Crystal record: Hf3FeNi2 (P4/mmm)

This crystal was derived from Hf3FeCo2 (P4/mmm) by replacing Co by Ni.

Structure relaxed by PBEsol in the program VASP. Also run on that structure: r2SCAN (Quantum ESPRESSO) and MS0 (VASP). Relaxed separately: the machine-learned potential PET-OMat-S.

Computing times, on virtual CPUs of a shared Intel Xeon server
Method | k-points | One run
PBEsol (VASP) | 11×11×4 | not given
r2SCAN (Quantum ESPRESSO) | 11×11×4 | 8 min on 8 CPUs
MS0 (VASP) | 11×11×4 | not given
PET-OMat-S | n/a | under 1 s on 1 CPU
PBEsol+DMFT (w2dynamics) | 14×14×4 | not given
One run is the wall time to compute the 6-atom cell from scratch, at fixed geometry with those k-points, plus any analysis of its bands, orbitals and charges, which differs between methods. DMFT's k-points and times are for primitive cells, which can have fewer atoms, and one run covers its bands and all the iterations of its loop.

The properties listed below are for a state with no moment on Fe or Ni. MS0 is the first meta-GGA “made simple”. The density of states is a broadened average over interpolated bands, and can be 20% or more from the value at the Fermi level itself.

{"space_group": "P4/mmm (No. 123)", "abc_angstrom": [3.095, 3.095, 9.519], "angles": [90, 90, 90], "sites": [["Fe", "1d", 0.5, 0.5, 0.5], ["Ni", "2h", 0.5, 0.5, 0.1744], ["Hf", "1a", 0, 0, 0], ["Hf", "2g", 0, 0, 0.3363]]}

Property | Method and value
Formation energy (eV/atom) | PBEsol gives −0.414, PET-OMat-S gives −0.391
Volume per atom (Å³) | PBEsol gives 15.19, PET-OMat-S gives 15.80
Bulk modulus (GPa) | PET-OMat-S gives 147
Density of states at E_F (states/eV per atom) | PBEsol gives 0.81, r2SCAN gives 0.73, MS0 gives 0.58

It has no band gap in PBEsol, and the states at the Fermi level are mainly Hf d, Ni d and Fe d. Dynamical mean-field theory (PBEsol+DMFT in w2dynamics; U = 6.6 eV and J = 0.82 eV on Fe d; U = 8.5 eV and J = 0.93 eV on Ni d) describes the paramagnet at 600 K. Such results depend on U and J. The paramagnet is a Fermi liquid. It has a mass enhancement of 1.3 and no large unscreened d moment.

At 0 K, PET-OMat-S finds it unstable, with imaginary vibration in a supercell of 24 atoms (down to 27i cm⁻¹).